Relaxed structures: WMoS2Te2

In WMoS2Te2, one S atom in 8 was replaced by P, Cl or As. All runs used one cell of 24 atoms, in which the atoms and the lattice relaxed.

P substituting for S in WMoS2Te2 (P-6m2), 1 in 8, spin-polarized, relaxed in rVV10:
{"group": "P3m1", "cell": {"a": 6.778, "c": 13.313}, "sites": [["Mo", "1a", 0, 0, 0.4984], ["Mo", "3d", 0.5002, 0.0004, 0.4985], ["P", "1a", 0, 0, 0.1175], ["S", "1a", 0, 0, 0.8862], ["S", "3d", 0.0032, 0.5016, 0.8872], ["S", "3d", 0.5005, 0.0009, 0.1154], ["Te", "1b", "1/3", "2/3", 0.355], ["Te", "1b", "1/3", "2/3", 0.6423], ["Te", "3d", 0.3329, 0.1665, 0.3545], ["Te", "3d", 0.3333, 0.1666, 0.6425], ["W", "1b", "1/3", "2/3", 0.0022], ["W", "3d", 0.3317, 0.1659, 0.0014]]}
